Crystal record: LiZnCrF6 (P-31c)

The starting structure is that of LiCdCoF6 (P-31c), with Co replaced by Cr, and Cd replaced by Zn.

Method
VASP relaxed the atoms and the lattice in PBE+U, with PBE PAW potentials (Li_sv, F, Cr_pv, Zn), a 520 eV cutoff, Gaussian smearing of 0.05 eV, U = 3.7 eV on Cr d and 5×5×3 k-points along the computed cell's own vectors. r2SCAN was run once at that geometry, with no U, from the same starting spins. Its potential for Cr has the 3p shell in the core. The spins are collinear and spin–orbit coupling is left out, so no moment has an orbital part. An atom's moment is the part within a sphere round it, so the atoms' moments needn't add up to the cell's. In a test, such moments on V to Ni lay typically 0.2 to 0.4 μB from measured ordered moments. In a test, a search of spin orders like the one below ended with antiparallel spins for three in four known antiferromagnets, and with parallel ones for seven in eight ferromagnets.

Computing times, on virtual CPUs of a shared Intel Xeon server
Method | k-points | Work | Runs | Total CPU time
PBE+U (VASP) | 5×5×3 | 1 cell of 18 atoms, relaxed | 3 | 27 min
r2SCAN (VASP) | 5×5×3 | 1 cell of 18 atoms, fixed geometry | 1 | 28 min
A total includes any relaxation, mostly from another method's geometry, and further runs for band edges, spin states, other properties or references, whose cells and meshes can differ.

The PBE+U formation energy is against the pure elements, each relaxed by the same method but with no U on Cr. It includes the fitted corrections of Wang et al. (2021) that the Materials Project uses: −0.462 eV for each F and −1.999 eV for each Cr. In a test on known compounds, such values lay typically 0.05 eV per atom from measured enthalpies, and over 0.18 in one case of ten. It doesn't show whether the crystal is stable against other compounds.

Structure
The crystal is trigonal (P-31c). Its 18-atom cell in extended XYZ format, in Å:
18
Lattice="5.0632 0 0 -2.5316 4.3848 0 0 0 9.0589" pbc="T T T"
Li 0 2.923 2.265
Li 2.532 1.462 6.794
F 3.345 2.872 3.341
F 3.347 0.052 3.341
F -0.813 1.513 5.718
F 0.815 4.333 7.87
F 0.813 1.513 7.87
F 1.628 2.924 5.718
F 1.717 0.052 1.189
F 4.16 1.461 1.189
F -1.628 2.924 7.87
F -0.815 4.333 5.718
F 0.903 1.461 3.341
F 1.718 2.872 1.189
Cr 2.532 1.462 2.265
Cr 0 2.923 6.794
Zn 0 0 0
Zn 0 0 4.529

Spin moments in μB, in the same order of atoms:
PBE+U: 0.00 0.00 0.00 0.00 0.00 0.00 0.00 0.00 0.00 0.00 0.00 0.00 0.00 0.00 2.91 2.91 0.00 0.00
r2SCAN: 0.00 0.00 0.01 0.01 0.01 0.01 0.01 0.01 0.01 0.01 0.01 0.01 0.01 0.01 2.87 2.87 0.00 0.00

Results
Property | Method and value
Net spin moment of the 18-atom cell | PBE+U gives 6.00 μB, r2SCAN gives 6.00 μB
Formation energy | PBE+U gives −2.943 eV/atom
Volume | PBE+U gives 11.17 Å³ per atom

In PBE+U the state given has parallel spins, and a gap at the computed k-points. Its spins started with sizes of 4 μB on Cr. The crystal was first relaxed from a start with parallel spins, and one other pattern of signs was then tried at that geometry. The first state is the one given. The other had antiparallel spins that cancel, and lay within 1 meV per atom of Cr of it, above or below. So small a difference leaves the true order open. The relaxation kept the symmetry of the atoms and their starting spins. Any distortions of under 0.02 Å were then averaged out.